Relaxed structures: NaBi2TaO6

Biaxial strain was applied to NaBi2TaO6 in the (10-10) plane. Positive strain is tensile. Indices refer to the conventional cell of the ordered crystal (R3). The atoms and the rest of the lattice relaxed, so that the only stress is the imposed one.

NaBi2TaO6 (R3), relaxed in AM05 (SIESTA):
{"group": "R3", "cell": {"a": 5.83, "c": 14.725}, "sites": [["Bi", "3a", 0, 0, 0.2251], ["Bi", "3a", 0, 0, 0.7226], ["Na", "3a", 0, 0, 0.0004], ["O", "9b", 0.0151, 0.7456, 0.6063], ["O", "9b", 0.0789, 0.3466, 0.1146], ["Ta", "3a", 0, 0, 0.5088]]}

NaBi2TaO6 (R3), -3% biaxial strain in the (10-10) plane, relaxed in r2SCAN (our DFT code):
10
Lattice="4.7496 2.8274 1.7869 4.7496 -2.8191 1.773 4.7054 -0.0084 -3.4368" pbc="T T T"
Na 4.722 0.01 -3.382
O 5.536 0.645 -1.331
O 7.873 -1.113 -1.223
O 7.794 1.686 -0.38
O 5.609 -1.552 0.129
Bi 3.93 0.021 0.062
Ta 7.004 -0.01 0.087
Bi 10.988 0 0.15
O 5.545 0.789 1.297
O 7.928 -0.486 1.692

NaBi2TaO6 (R3), -3% biaxial strain in the (10-10) plane, relaxed in PBEsol (our DFT code):
10
Lattice="4.7426 2.8187 1.7559 4.7427 -2.8132 1.7467 4.7161 -0.0056 -3.4283" pbc="T T T"
Na 4.735 0.011 -3.384
O 7.875 -1.094 -1.261
O 5.548 0.662 -1.339
O 7.817 1.687 -0.356
Bi 3.913 0.002 0.037
O 5.598 -1.544 0.092
Ta 6.996 -0.005 0.06
Bi 10.987 0.006 0.074
O 5.552 0.78 1.301
O 7.905 -0.51 1.674

NaBi2TaO6 (R3), -3% biaxial strain in the (10-10) plane, relaxed in AM05 (SIESTA):
10
Lattice="4.7667 2.8284 1.7443 4.7668 -2.8271 1.7418 4.7497 -0.0015 -3.4388" pbc="T T T"
Na 4.753 0.013 -3.404
O 5.603 0.643 -1.364
O 7.927 -1.091 -1.272
O 7.887 1.679 -0.346
Bi 3.899 -0.013 0.019
Ta 7.032 -0.001 0.044
Bi 11.025 0.012 0.028
O 5.639 -1.542 0.107
O 5.607 0.804 1.294
O 7.945 -0.508 1.663

NaBi2TaO6 (R3), -1.5% biaxial strain in the (10-10) plane, relaxed in r2SCAN (our DFT code):
10
Lattice="4.8151 2.8692 1.7313 4.8151 -2.8646 1.7236 4.7942 -0.0046 -3.3957" pbc="T T T"
Na 4.792 0.005 -3.369
O 5.64 0.671 -1.342
O 7.978 -1.143 -1.232
O 7.934 1.676 -0.386
Bi 4.029 0.012 0.031
Ta 7.107 -0.007 0.043
O 5.675 -1.533 0.098
Bi 11.177 -0.002 0.069
O 5.644 0.806 1.287
O 8.004 -0.49 1.665

NaBi2TaO6 (R3), -1.5% biaxial strain in the (10-10) plane, relaxed in PBEsol (our DFT code):
10
Lattice="4.811 2.8606 1.7133 4.811 -2.8584 1.7098 4.7993 -0.0021 -3.3896" pbc="T T T"
Na 4.805 0.007 -3.368
O 7.976 -1.117 -1.27
O 5.647 0.688 -1.343
O 7.947 1.682 -0.352
Bi 4.008 0.003 0.016
Ta 7.098 -0.003 0.029
Bi 11.175 0.003 0.032
O 5.673 -1.532 0.071
O 5.651 0.794 1.295
O 7.993 -0.526 1.646

NaBi2TaO6 (R3), -1.5% biaxial strain in the (10-10) plane, relaxed in AM05 (SIESTA):
10
Lattice="4.8377 2.8719 1.713 4.8377 -2.8712 1.7119 4.8292 -0.0007 -3.4014" pbc="T T T"
Na 4.825 0.006 -3.384
O 5.7 0.671 -1.362
O 8.028 -1.109 -1.277
O 8.009 1.677 -0.34
Bi 3.992 -0.005 0.009
Ta 7.133 -0.001 0.022
Bi 11.217 0.006 0.014
O 5.719 -1.534 0.092
O 5.703 0.818 1.29
O 8.039 -0.53 1.639

NaBi2TaO6 (R3), +1.5% biaxial strain in the (10-10) plane, relaxed in r2SCAN (our DFT code):
10
Lattice="4.9453 2.946 1.6149 4.9453 -2.9624 1.6442 4.9731 0.0165 -3.3419" pbc="T T T"
O 5.839 0.702 -1.368
O 8.162 -1.204 -1.27
O 8.223 1.651 -0.419
Ta 7.311 0.012 -0.053
Bi 11.555 0.016 -0.079
Bi 4.226 -0.01 -0.044
O 5.812 -1.509 0.056
O 5.848 0.846 1.252
O 8.154 -0.499 1.593
Na 9.871 -0.02 3.228

NaBi2TaO6 (R3), +1.5% biaxial strain in the (10-10) plane, relaxed in PBEsol (our DFT code):
10
Lattice="4.9499 2.946 1.6418 4.9499 -2.9471 1.6437 4.9608 0.0011 -3.3175" pbc="T T T"
O 8.177 -1.153 -1.288
O 5.847 0.735 -1.347
O 8.205 1.668 -0.34
O 5.822 -1.511 0.04
Bi 4.198 -0.007 -0.013
Ta 7.3 0.005 -0.029
Bi 11.553 -0.002 -0.027
O 5.84 0.821 1.283
O 8.159 -0.547 1.602
Na 9.896 -0.011 3.263

NaBi2TaO6 (R3), +1.5% biaxial strain in the (10-10) plane, relaxed in AM05 (SIESTA):
10
Lattice="4.9795 2.9595 1.6558 4.9796 -2.9583 1.6534 4.9872 -0.0015 -3.3314" pbc="T T T"
O 5.897 0.726 -1.359
O 8.232 -1.135 -1.295
O 8.248 1.672 -0.321
Bi 4.178 0.001 -0.005
Ta 7.335 0.001 -0.023
Bi 11.603 -0.007 -0.011
O 5.878 -1.52 0.059
O 5.888 0.838 1.28
O 8.218 -0.568 1.594
Na 9.954 -0.007 3.292

NaBi2TaO6 (R3), +3% biaxial strain in the (10-10) plane, relaxed in r2SCAN (our DFT code):
10
Lattice="5.0084 2.9758 1.5386 5.0084 -3.0199 1.6202 5.0671 0.0449 -3.337" pbc="T T T"
O 5.928 0.701 -1.387
O 8.238 -1.232 -1.299
O 8.369 1.639 -0.457
Bi 11.744 0.044 -0.166
Bi 4.322 -0.026 -0.095
Ta 7.412 0.031 -0.106
O 5.884 -1.511 0.038
O 5.958 0.867 1.222
O 8.235 -0.507 1.539
Na 10.001 -0.047 3.091

NaBi2TaO6 (R3), +3% biaxial strain in the (10-10) plane, relaxed in PBEsol (our DFT code):
10
Lattice="5.0197 2.9899 1.6111 5.0197 -2.9904 1.6117 5.0409 0.0004 -3.2855" pbc="T T T"
O 8.277 -1.164 -1.301
O 5.947 0.757 -1.349
O 8.329 1.662 -0.335
Ta 7.4 0.01 -0.058
O 5.899 -1.504 0.026
Bi 4.293 -0.015 -0.021
Bi 11.745 -0.005 -0.047
O 5.93 0.831 1.275
O 8.24 -0.551 1.581
Na 10.039 -0.023 3.179

NaBi2TaO6 (R3), +3% biaxial strain in the (10-10) plane, relaxed in AM05 (SIESTA):
10
Lattice="5.0495 3.003 1.6286 5.0502 -3.0012 1.623 5.0667 -0.0036 -3.3004" pbc="T T T"
O 5.996 0.751 -1.36
O 8.334 -1.143 -1.307
O 8.366 1.668 -0.313
O 5.957 -1.515 0.039
Bi 4.273 -0.004 -0.01
Ta 7.436 0.004 -0.048
Bi 11.795 -0.014 -0.023
O 5.978 0.845 1.274
O 8.303 -0.581 1.573
Na 10.099 -0.018 3.213

NaBi2TaO6 (R3), +3% biaxial strain in the (10-10) plane, other dimensions held, relaxed in r2SCAN (our DFT code):
10
Lattice="5.0278 2.9979 1.6804 5.0278 -2.9979 1.6804 5.0278 0 -3.3608" pbc="T T T"
O 5.928 0.721 -1.337
O 8.258 -1.217 -1.227
O 8.296 1.658 -0.406
Bi 4.342 -0.015 0.004
Ta 7.412 0.01 -0.019
Bi 11.771 0.003 -0.016
O 5.898 -1.515 0.071
O 5.918 0.828 1.3
O 8.247 -0.461 1.649
Na 5.031 2.985 1.661

NaBi2TaO6 (R3), +3% biaxial strain in the (10-10) plane, other dimensions held, relaxed in PBEsol (our DFT code):
10
Lattice="5.0268 2.9901 1.6761 5.0268 -2.9901 1.6761 5.0268 0 -3.3521" pbc="T T T"
O 8.265 -1.156 -1.28
O 5.931 0.765 -1.325
O 8.292 1.678 -0.328
O 5.903 -1.521 0.026
Bi 4.309 -0.015 0.004
Ta 7.402 0.008 -0.016
Bi 11.763 -0.004 -0.008
O 5.918 0.795 1.321
O 8.248 -0.537 1.626
Na 5.055 2.976 1.656

NaBi2TaO6 (R3), +3% biaxial strain in the (10-10) plane, other dimensions held, relaxed in AM05 (SIESTA):
10
Lattice="5.0558 3.0027 1.6831 5.0558 -3.0027 1.6831 5.0558 0 -3.3662" pbc="T T T"
O 8.321 -1.125 -1.301
O 5.981 0.764 -1.338
O 8.34 1.684 -0.294
O 5.959 -1.531 0.031
Bi 4.282 -0.007 0.005
Ta 7.439 0.006 -0.014
Bi 11.81 -0.007 0.003
O 5.97 0.808 1.319
O 8.309 -0.579 1.607
Na 5.087 2.991 1.664
